Relaxed structures: GeSi5C5Sn

In GeSi5C5Sn, one Si atom in 15 (site 1 of 3) was replaced by Al, P or V. All runs used one cell of 36 atoms, in which the atoms and the lattice relaxed.

GeSi5C5Sn (P3), relaxed in r2SCAN:
{"group": "P3", "cell": {"a": 5.677, "c": 5.421}, "sites": [["C", "1a", 0, 0, 0.3704], ["C", "1c", "2/3", "1/3", 0.4217], ["C", "3d", 0.0209, 0.3194, 0.8644], ["Ge", "1b", "1/3", "2/3", 0.3618], ["Si", "1a", 0, 0, 0.0034], ["Si", "1b", "1/3", "2/3", 0.9405], ["Si", "3d", 0.3244, 0.0372, 0.5151], ["Sn", "1c", "2/3", "1/3", 0.0139]]}

GeSi5C5Sn (P3), relaxed in PBEsol:
{"group": "P3", "cell": {"a": 5.668, "c": 5.413}, "sites": [["C", "1a", 0, 0, 0.6305], ["C", "1c", "2/3", "1/3", 0.5786], ["C", "3d", 0.0203, 0.7012, 0.1352], ["Ge", "1b", "1/3", "2/3", 0.6386], ["Si", "1a", 0, 0, 0.9953], ["Si", "1b", "1/3", "2/3", 0.0622], ["Si", "3d", 0.3242, 0.2858, 0.4847], ["Sn", "1c", "2/3", "1/3", 0.9852]]}

Al substituting for Si (site 1 of 3) in GeSi5C5Sn (P3), 1 in 15, relaxed in r2SCAN:
36
Lattice="5.671 0.0008 5.4375 -2.8487 4.928 5.4522 -2.8464 -4.9223 5.4482" pbc="T T T"
C 0 0 3.432
Si -0.007 0.003 5.434
Si -2.853 -1.636 5.761
Si 2.835 -1.641 5.768
Si -0.001 3.288 5.778
C -2.056 -3.341 6.199
C 0.96 -1.47 6.183
C -1.764 -0.099 6.189
C 3.916 -0.098 6.185
C 0.784 1.573 6.191
C -1.883 3.463 6.19
Si -1.828 -3.5 8.085
Si 0.698 -1.594 8.081
Si -1.756 0.185 8.075
Si 3.946 0.173 8.072
Si 1.019 1.402 8.085
Si -2.128 3.332 8.087
C -0.02 -3.279 8.597
C 2.803 1.538 8.636
C -2.849 1.647 8.606
Ge -2.833 -1.636 8.947
Ge 2.84 -1.65 8.911
C -0.031 0.002 8.866
Ge 0.004 3.284 8.927
Sn -0.013 -3.273 10.811
Sn -2.855 1.643 10.826
Sn 2.823 1.643 10.813
Si 2.821 -4.901 10.871
Si -0.011 -0.004 10.861
C 0.958 -1.463 11.541
C -1.762 -0.095 11.646
C 0.773 1.572 11.632
Al 0.619 -1.588 13.494
Si -1.746 0.203 13.544
Si 1.018 1.414 13.521
C -0.045 0.104 14.377

Al substituting for Si (site 1 of 3) in GeSi5C5Sn (P3), 1 in 15, relaxed in PBEsol:
36
Lattice="5.6641 0.0001 5.4299 -2.8458 4.9182 5.4445 -2.8422 -4.9118 5.4406" pbc="T T T"
C 0.001 0 3.434
Si -0.007 0.003 5.419
Si -2.847 -1.633 5.769
Si 2.832 -1.638 5.775
Si -0.002 3.281 5.784
C -2.05 -3.335 6.189
C 0.957 -1.468 6.173
C -1.761 -0.096 6.178
C 3.912 -0.095 6.174
C 0.785 1.568 6.18
C -1.882 3.456 6.18
Si -1.822 -3.498 8.074
Si 0.691 -1.589 8.069
Si -1.75 0.19 8.062
Si 3.95 0.178 8.059
Si 1.02 1.391 8.071
Si -2.131 3.327 8.076
C -0.02 -3.272 8.586
C 2.798 1.529 8.629
C -2.845 1.644 8.596
Ge -2.838 -1.633 8.935
Ge 2.838 -1.649 8.901
C -0.033 0.003 8.857
Ge 0.005 3.278 8.917
Sn -0.013 -3.268 10.79
Si -0.012 -0.004 10.836
Sn -2.852 1.64 10.806
Sn 2.82 1.64 10.795
Si 2.819 -4.892 10.852
C 0.956 -1.462 11.519
C -1.759 -0.091 11.627
C 0.775 1.566 11.612
Al 0.601 -1.584 13.47
Si -1.739 0.211 13.522
Si 1.023 1.401 13.497
C -0.046 0.108 14.363

P substituting for Si (site 1 of 3) in GeSi5C5Sn (P3), 1 in 15, relaxed in r2SCAN:
36
Lattice="5.7057 0.0007 5.405 -2.8508 4.8957 5.4035 -2.8531 -4.8983 5.4046" pbc="T T T"
C -0.003 -0.003 3.401
Si 0.002 -0.005 5.383
Si 2.843 -1.631 5.727
Si -0.011 3.261 5.731
Si -2.842 -1.635 5.755
C -2.062 -3.344 6.129
C 0.972 -1.461 6.139
C -1.745 -0.108 6.139
C 3.951 -0.111 6.136
C 0.781 1.562 6.133
C -1.879 3.431 6.132
Si -1.821 -3.509 8.013
Si 0.704 -1.588 8.023
Si -1.731 0.201 8.016
Si 3.976 0.191 8.019
Si 1.027 1.417 8.017
Si -2.138 3.308 8.02
C -0.006 -3.264 8.529
C -2.856 1.636 8.518
C 2.871 1.686 8.505
Ge -2.842 -1.628 8.84
C 0.003 -0.004 8.822
Ge -0.009 3.268 8.849
Ge 2.828 -1.623 8.872
Sn -0.012 -3.273 10.741
Sn -2.856 1.629 10.728
Sn 2.845 1.625 10.744
Si -0.008 0.006 10.805
Si 2.856 4.883 10.797
C -1.758 -0.114 11.531
C 0.782 1.568 11.544
C 0.981 -1.458 11.613
P 0.738 -1.588 13.442
Si -1.748 0.173 13.411
Si 1.039 1.41 13.422
C 0.017 -0.046 14.18

P substituting for Si (site 1 of 3) in GeSi5C5Sn (P3), 1 in 15, relaxed in PBEsol:
36
Lattice="5.6977 0.0024 5.3932 -2.8451 4.8877 5.3914 -2.8498 -4.891 5.392" pbc="T T T"
C -0.003 -0.002 3.397
Si 0.002 -0.004 5.362
Si 2.838 -1.626 5.729
Si -0.011 3.256 5.737
Si -2.84 -1.631 5.759
C -2.057 -3.341 6.11
C 0.967 -1.46 6.121
C -1.742 -0.103 6.12
C 3.945 -0.106 6.118
C 0.784 1.557 6.116
C -1.879 3.424 6.115
Si -1.813 -3.514 7.991
Si 0.696 -1.585 8.002
Si -1.721 0.21 7.996
Si 3.974 0.2 7.999
Si 1.032 1.406 7.998
Si -2.144 3.303 7.999
C -0.006 -3.259 8.513
C -2.852 1.633 8.502
C 2.868 1.688 8.488
Ge -2.834 -1.625 8.823
C 0.005 -0.004 8.807
Ge -0.009 3.262 8.83
Ge 2.824 -1.619 8.854
Sn -0.012 -3.265 10.714
Sn -2.85 1.627 10.699
Sn 2.841 1.624 10.715
Si -0.006 0.006 10.775
Si 2.852 4.877 10.763
C -1.756 -0.11 11.502
C 0.784 1.564 11.515
C 0.976 -1.455 11.589
P 0.735 -1.584 13.415
Si -1.74 0.179 13.38
Si 1.041 1.399 13.392
C 0.017 -0.05 14.152

V substituting for Si (site 1 of 3) in GeSi5C5Sn (P3), 1 in 15, spin-polarized, relaxed in r2SCAN:
36
Lattice="5.6627 0.0111 5.429 -2.8372 4.9445 5.4453 -2.8456 -4.9368 5.4338" pbc="T T T"
C 0.016 -0.001 3.426
Si -2.846 -4.911 5.444
Si -0.002 0.002 5.417
Si -2.827 -1.649 5.755
Si 2.839 -1.642 5.759
Si -0.003 3.301 5.757
C -2.045 -3.349 6.191
C 0.964 -1.47 6.17
C -1.756 -0.101 6.17
C 3.911 -0.097 6.179
C 0.776 1.58 6.168
C -1.874 3.478 6.187
Si -1.837 -3.5 8.079
Si 0.708 -1.592 8.07
Si -1.749 0.182 8.063
Si 3.946 0.162 8.069
Si 1.019 1.403 8.064
Si -2.111 3.345 8.082
C -0.026 -3.27 8.582
C 2.817 1.549 8.593
C -2.821 1.658 8.586
C -0.024 0.004 8.844
Ge 2.848 -1.655 8.892
Ge -2.911 -1.621 8.892
Ge 0.029 3.298 8.91
Sn -0.012 -3.286 10.799
Si -0.005 0.01 10.835
Sn -2.839 1.658 10.803
Sn 2.833 1.663 10.792
C 0.975 -1.456 11.534
C -1.756 -0.092 11.617
C 0.781 1.585 11.606
V 0.51 -1.55 13.48
Si -1.753 0.22 13.52
Si 1.037 1.434 13.498
C -0.035 0.129 14.375

V substituting for Si (site 1 of 3) in GeSi5C5Sn (P3), 1 in 15, spin-polarized, relaxed in PBEsol:
36
Lattice="5.6612 0.0085 5.4205 -2.8336 4.9307 5.4314 -2.8378 -4.921 5.4203" pbc="T T T"
C 0.017 0.001 3.428
Si -2.836 -4.898 5.42
Si 0.001 0.002 5.4
Si -2.819 -1.64 5.757
Si 2.84 -1.637 5.766
Si -0.002 3.295 5.761
C -2.038 -3.339 6.176
C 0.965 -1.466 6.157
C -1.751 -0.096 6.157
C 3.914 -0.094 6.166
C 0.78 1.576 6.15
C -1.872 3.469 6.175
Si -1.74 0.189 8.046
Si 1.026 1.397 8.043
Si -1.821 -3.496 8.062
Si 0.704 -1.587 8.054
Si 3.958 0.169 8.052
Si -2.116 3.337 8.065
C -0.019 -3.261 8.566
C 2.822 1.552 8.577
C -2.818 1.652 8.569
C -0.021 0.004 8.831
Ge 2.851 -1.657 8.876
Ge -2.92 -1.621 8.868
Ge 0.03 3.291 8.894
Sn -0.004 -3.277 10.773
Si -0.001 0.017 10.803
Sn -2.834 1.655 10.775
Sn 2.837 1.661 10.767
C 0.979 -1.446 11.506
C -1.748 -0.087 11.586
C 0.79 1.58 11.579
V 0.526 -1.562 13.424
Si -1.733 0.225 13.487
Si 1.047 1.406 13.466
C -0.024 0.108 14.34
